Relaxed structures: SrPbRu2O6

In SrPbRu2O6, every Sr atom was replaced by Ca or Ba. Each began in the structure of SrPbRu2O6, and the atoms and the lattice relaxed within its symmetry.

BaPbRu2O6 (I-42m), held on the lattice of SrPbRu2O6, spin-polarized, relaxed in PBE (VASP):
{"group": "I-42m", "cell": {"a": 5.571, "c": 8.071}, "sites": [["Ba", "2b", 0, 0, 0.5], ["O", "4c", 0, 0.5, 0], ["O", "8i", 0.2136, 0.2136, 0.761], ["Pb", "2a", 0, 0, 0], ["Ru", "4d", 0, 0.5, 0.25]]}
